Relaxed structures: TiRuO3

In TiRuO3, every Ru atom was replaced by Al, Mn or Ni. Each began in the structure of TiRuO3, and the atoms and the lattice relaxed within its symmetry.

TiRuO3 (R-3), relaxed in r2SCAN+rVV10:
{"group": "R-3", "cell": {"a": 5.259, "c": 12.907}, "sites": [["O", "18f", 0.0063, 0.3477, 0.9191], ["Ru", "6c", 0, 0, 0.1593], ["Ti", "6c", 0, 0, 0.3457]]}

TiMnO3 (R-3), spin-polarized, not the ground state, relaxed in HSE06:
{"group": "R-3", "cell": {"a": 5.132, "c": 14.256}, "sites": [["Mn", "6c", 0, 0, 0.1392], ["O", "18f", 0.014, 0.3787, 0.923], ["Ti", "6c", 0, 0, 0.3523]]}

TiAlO3 (R-3), held on the lattice of TiRuO3, spin-polarized, relaxed in r2SCAN:
{"group": "R-3", "cell": {"a": 5.265, "c": 12.979}, "sites": [["Al", "6c", 0, 0, 0.1487], ["O", "18f", 0.0186, 0.3109, 0.753], ["Ti", "6c", 0, 0, 0.3578]]}

TiAlO3 (R-3), held on the lattice of TiRuO3, spin-polarized, relaxed in PBEsol:
{"group": "R-3", "cell": {"a": 5.264, "c": 12.732}, "sites": [["Al", "6c", 0, 0, 0.1471], ["O", "18f", 0.0182, 0.3097, 0.7525], ["Ti", "6c", 0, 0, 0.3604]]}

TiAlO3 (R-3), held on the lattice of TiRuO3, spin-polarized, relaxed in HSE06:
{"group": "R-3", "cell": {"a": 5.219, "c": 13.124}, "sites": [["Al", "6c", 0, 0, 0.1496], ["O", "18f", 0.0183, 0.7077, 0.7529], ["Ti", "6c", 0, 0, 0.357]]}
